Computed properties of SnPbGa2P2As2 (Cm)

SnPbGa2P2As2 was built from SnGePAs (Cm; itself made from GeP by substitution) by making a 2 + 2 superlattice of Sn and Pb (001) planes (on the ordered crystal's own axes), then replacing Ge by Ga.

We optimised the atoms and lattice with plane-wave PBEsol in our DFT code, keeping the symmetry. For comparison we relaxed it with the machine-learned potential PET-MAD-S 1.6 and r2SCAN (our DFT code).

Computing times, on virtual CPUs of a shared Intel Xeon (Granite Rapids) server
Method | k-points | One run
PBEsol (our DFT code) | 10×10×1 | 3.3 min on 2 CPUs
r2SCAN (our DFT code) | 10×10×1 | 1.9 min on 2 CPUs
PET-MAD-S 1.6 | n/a | under 1 s on 1 CPU
One run is the wall time to compute the 16-atom cell from scratch, at fixed geometry with those k-points, plus any analysis of its bands, orbitals and charges, which differs between methods.

The density of states is a broadened average over interpolated bands, and can be 20% or more from the value at the Fermi level itself. The formation energy's elemental references include orthorhombic P.

The crystal is monoclinic (Cm). Its primitive cell in POSCAR format:
SnPbGa2P2As2
1.0
3.7026 0 0
-1.8513 3.5675 0.1183
0 -1.325 25.8965
P Ga As Pb Sn
4 4 4 2 2
Direct
0.0867 0.1734 0.1634
0.0788 0.1576 0.676
0.591 0.1821 0.418
0.576 0.1519 0.9206
0.7714 0.5427 0.1263
0.7732 0.5463 0.6345
0.2776 0.5552 0.3807
0.2683 0.5367 0.8799
0.3059 0.6117 0.0534
0.2892 0.5784 0.5664
0.7848 0.5695 0.3116
0.8064 0.6129 0.8087
0.4762 0.9525 0.2441
0.9808 0.9615 0.4995
0.498 0.996 0.7497
0.9978 0.9955 0.9942

Formation energy (eV/atom): PBEsol gives −0.036, PET-MAD-S 1.6 gives −0.047, r2SCAN gives −0.054
Volume per atom (Å³): PBEsol gives 21.42, PET-MAD-S 1.6 gives 21.88, r2SCAN gives 21.94
Bulk modulus (GPa): PET-MAD-S 1.6 gives 61
Density of states within 0.4 eV of E_F (states/eV per atom): PBEsol gives 0.34, r2SCAN gives 0.30

It has no band gap in PBEsol. Local-orbital PBE in the program CP2K has no result, as its relaxation didn't settle in 14 steps.

At 0 K, PET-MAD-S 1.6 finds a vibration that is very soft or unstable.